Relaxed structures: ScGe2BiSe5

In ScGe2BiSe5, every Bi atom was replaced by Ga, In or Sb. Each began in the structure of ScGe2BiSe5, and the atoms and the lattice relaxed within its symmetry.

ScGe2BiSe5 (P3m1), relaxed in LDA (SIESTA):
{"group": "P3m1", "cell": {"a": 3.869, "c": 16.739}, "sites": [["Bi", "1c", "2/3", "1/3", 0.8877], ["Ge", "1a", 0, 0, 0.34], ["Ge", "1a", 0, 0, 0.6553], ["Sc", "1b", "1/3", "2/3", 0.1166], ["Se", "1a", 0, 0, 0.0204], ["Se", "1b", "1/3", "2/3", 0.421], ["Se", "1b", "1/3", "2/3", 0.7834], ["Se", "1c", "2/3", "1/3", 0.1999], ["Se", "1c", "2/3", "1/3", 0.5759]]}

ScGe2GaSe5 (P3m1), relaxed in r2SCAN+rVV10 (our DFT code):
{"group": "P3m1", "cell": {"a": 3.765, "c": 17.194}, "sites": [["Ga", "1c", "2/3", "1/3", 0.8923], ["Ge", "1a", 0, 0, 0.3351], ["Ge", "1a", 0, 0, 0.6655], ["Sc", "1b", "1/3", "2/3", 0.1008], ["Se", "1a", 0, 0, 0.999], ["Se", "1b", "1/3", "2/3", 0.4147], ["Se", "1b", "1/3", "2/3", 0.8212], ["Se", "1c", "2/3", "1/3", 0.1849], ["Se", "1c", "2/3", "1/3", 0.5865]]}

ScGe2GaSe5 (P3m1), relaxed in rVV10 (our DFT code):
{"group": "P3m1", "cell": {"a": 3.867, "c": 16.884}, "sites": [["Ga", "1c", "2/3", "1/3", 0.8867], ["Ge", "1a", 0, 0, 0.3366], ["Ge", "1a", 0, 0, 0.6659], ["Sc", "1b", "1/3", "2/3", 0.1034], ["Se", "1a", 0, 0, 0.003], ["Se", "1b", "1/3", "2/3", 0.4185], ["Se", "1b", "1/3", "2/3", 0.8114], ["Se", "1c", "2/3", "1/3", 0.1902], ["Se", "1c", "2/3", "1/3", 0.5844]]}

ScGe2GaSe5 (P3m1), relaxed in rev-vdW-DF2 (VASP):
{"group": "P3m1", "cell": {"a": 3.808, "c": 16.574}, "sites": [["Ga", "1c", "2/3", "1/3", 0.8857], ["Ge", "1a", 0, 0, 0.3357], ["Ge", "1a", 0, 0, 0.6699], ["Sc", "1b", "1/3", "2/3", 0.1025], ["Se", "1a", 0, 0, 0.0002], ["Se", "1b", "1/3", "2/3", 0.42], ["Se", "1b", "1/3", "2/3", 0.8084], ["Se", "1c", "2/3", "1/3", 0.1914], ["Se", "1c", "2/3", "1/3", 0.5863]]}

ScGe2GaSe5 (P3m1), relaxed in LDA (SIESTA):
{"group": "P3m1", "cell": {"a": 3.774, "c": 16.211}, "sites": [["Ga", "1c", "2/3", "1/3", 0.8855], ["Ge", "1a", 0, 0, 0.3353], ["Ge", "1a", 0, 0, 0.6702], ["Sc", "1b", "1/3", "2/3", 0.1033], ["Se", "1a", 0, 0, 0.0007], ["Se", "1b", "1/3", "2/3", 0.4212], ["Se", "1b", "1/3", "2/3", 0.8056], ["Se", "1c", "2/3", "1/3", 0.1933], ["Se", "1c", "2/3", "1/3", 0.5849]]}

ScGe2InSe5 (P3m1), relaxed in rVV10 (our DFT code):
{"group": "P3m1", "cell": {"a": 3.933, "c": 17.071}, "sites": [["Ge", "1a", 0, 0, 0.3398], ["Ge", "1a", 0, 0, 0.6607], ["In", "1c", "2/3", "1/3", 0.8887], ["Sc", "1b", "1/3", "2/3", 0.1081], ["Se", "1a", 0, 0, 0.0083], ["Se", "1b", "1/3", "2/3", 0.4193], ["Se", "1b", "1/3", "2/3", 0.8028], ["Se", "1c", "2/3", "1/3", 0.1905], ["Se", "1c", "2/3", "1/3", 0.5817]]}

ScGe2InSe5 (P3m1), relaxed in rev-vdW-DF2 (VASP):
{"group": "P3m1", "cell": {"a": 3.877, "c": 16.772}, "sites": [["Ge", "1a", 0, 0, 0.3388], ["Ge", "1a", 0, 0, 0.6639], ["In", "1c", "2/3", "1/3", 0.8875], ["Sc", "1b", "1/3", "2/3", 0.1078], ["Se", "1a", 0, 0, 0.007], ["Se", "1b", "1/3", "2/3", 0.4204], ["Se", "1b", "1/3", "2/3", 0.7994], ["Se", "1c", "2/3", "1/3", 0.1924], ["Se", "1c", "2/3", "1/3", 0.5829]]}

ScGe2InSe5 (P3m1), relaxed in LDA (SIESTA):
{"group": "P3m1", "cell": {"a": 3.839, "c": 16.384}, "sites": [["Ge", "1a", 0, 0, 0.3382], ["Ge", "1a", 0, 0, 0.6639], ["In", "1c", "2/3", "1/3", 0.8873], ["Sc", "1b", "1/3", "2/3", 0.1089], ["Se", "1a", 0, 0, 0.0075], ["Se", "1b", "1/3", "2/3", 0.4216], ["Se", "1b", "1/3", "2/3", 0.7967], ["Se", "1c", "2/3", "1/3", 0.1947], ["Se", "1c", "2/3", "1/3", 0.5811]]}

ScGe2SbSe5 (P3m1), relaxed in r2SCAN+rVV10 (our DFT code):
{"group": "P3m1", "cell": {"a": 3.865, "c": 17.361}, "sites": [["Ge", "1a", 0, 0, 0.3403], ["Ge", "1a", 0, 0, 0.6606], ["Sb", "1c", "2/3", "1/3", 0.8914], ["Sc", "1b", "1/3", "2/3", 0.1078], ["Se", "1a", 0, 0, 0.0101], ["Se", "1b", "1/3", "2/3", 0.4173], ["Se", "1b", "1/3", "2/3", 0.7994], ["Se", "1c", "2/3", "1/3", 0.1874], ["Se", "1c", "2/3", "1/3", 0.5857]]}

ScGe2SbSe5 (P3m1), relaxed in rVV10 (our DFT code):
{"group": "P3m1", "cell": {"a": 3.953, "c": 17.261}, "sites": [["Ge", "1a", 0, 0, 0.3414], ["Ge", "1a", 0, 0, 0.6565], ["Sb", "1c", "2/3", "1/3", 0.8902], ["Sc", "1b", "1/3", "2/3", 0.1108], ["Se", "1a", 0, 0, 0.0134], ["Se", "1b", "1/3", "2/3", 0.42], ["Se", "1b", "1/3", "2/3", 0.7967], ["Se", "1c", "2/3", "1/3", 0.1913], ["Se", "1c", "2/3", "1/3", 0.5798]]}

ScGe2SbSe5 (P3m1), relaxed in rev-vdW-DF2 (VASP):
{"group": "P3m1", "cell": {"a": 3.892, "c": 16.975}, "sites": [["Ge", "1a", 0, 0, 0.3404], ["Ge", "1a", 0, 0, 0.6593], ["Sb", "1c", "2/3", "1/3", 0.8887], ["Sc", "1b", "1/3", "2/3", 0.1107], ["Se", "1a", 0, 0, 0.0126], ["Se", "1b", "1/3", "2/3", 0.4211], ["Se", "1b", "1/3", "2/3", 0.7929], ["Se", "1c", "2/3", "1/3", 0.1935], ["Se", "1c", "2/3", "1/3", 0.5808]]}

ScGe2SbSe5 (P3m1), relaxed in LDA (SIESTA):
{"group": "P3m1", "cell": {"a": 3.854, "c": 16.619}, "sites": [["Ge", "1a", 0, 0, 0.3395], ["Ge", "1a", 0, 0, 0.6578], ["Sb", "1c", "2/3", "1/3", 0.8881], ["Sc", "1b", "1/3", "2/3", 0.1134], ["Se", "1a", 0, 0, 0.0156], ["Se", "1b", "1/3", "2/3", 0.4216], ["Se", "1b", "1/3", "2/3", 0.7887], ["Se", "1c", "2/3", "1/3", 0.1976], ["Se", "1c", "2/3", "1/3", 0.5776]]}

ScGe2InSe5 (P3m1), held on the lattice of ScGe2BiSe5, relaxed in r2SCAN+rVV10 (our DFT code):
{"group": "P3m1", "cell": {"a": 3.889, "c": 17.404}, "sites": [["Ge", "1a", 0, 0, 0.3392], ["Ge", "1a", 0, 0, 0.6621], ["In", "1c", "2/3", "1/3", 0.8929], ["Sc", "1b", "1/3", "2/3", 0.1042], ["Se", "1a", 0, 0, 0.0042], ["Se", "1b", "1/3", "2/3", 0.4154], ["Se", "1b", "1/3", "2/3", 0.8131], ["Se", "1c", "2/3", "1/3", 0.1824], ["Se", "1c", "2/3", "1/3", 0.5865]]}

ScGe2InSe5 (P3m1), held on the lattice of ScGe2BiSe5, relaxed in rVV10 (our DFT code):
{"group": "P3m1", "cell": {"a": 3.969, "c": 17.381}, "sites": [["Ge", "1a", 0, 0, 0.3393], ["Ge", "1a", 0, 0, 0.661], ["In", "1c", "2/3", "1/3", 0.8904], ["Sc", "1b", "1/3", "2/3", 0.1067], ["Se", "1a", 0, 0, 0.0081], ["Se", "1b", "1/3", "2/3", 0.417], ["Se", "1b", "1/3", "2/3", 0.8072], ["Se", "1c", "2/3", "1/3", 0.1865], ["Se", "1c", "2/3", "1/3", 0.5838]]}

ScGe2InSe5 (P3m1), held on the lattice of ScGe2BiSe5, relaxed in rev-vdW-DF2 (VASP):
{"group": "P3m1", "cell": {"a": 3.909, "c": 17.093}, "sites": [["Ge", "1a", 0, 0, 0.3378], ["Ge", "1a", 0, 0, 0.6647], ["In", "1c", "2/3", "1/3", 0.8892], ["Sc", "1b", "1/3", "2/3", 0.1062], ["Se", "1a", 0, 0, 0.0067], ["Se", "1b", "1/3", "2/3", 0.4176], ["Se", "1b", "1/3", "2/3", 0.804], ["Se", "1c", "2/3", "1/3", 0.1882], ["Se", "1c", "2/3", "1/3", 0.5855]]}

ScGe2InSe5 (P3m1), held on the lattice of ScGe2BiSe5, relaxed in LDA (SIESTA):
{"group": "P3m1", "cell": {"a": 3.869, "c": 16.736}, "sites": [["Ge", "1a", 0, 0, 0.337], ["Ge", "1a", 0, 0, 0.6651], ["In", "1c", "2/3", "1/3", 0.889], ["Sc", "1b", "1/3", "2/3", 0.1073], ["Se", "1a", 0, 0, 0.0071], ["Se", "1b", "1/3", "2/3", 0.4184], ["Se", "1b", "1/3", "2/3", 0.8016], ["Se", "1c", "2/3", "1/3", 0.1902], ["Se", "1c", "2/3", "1/3", 0.5842]]}
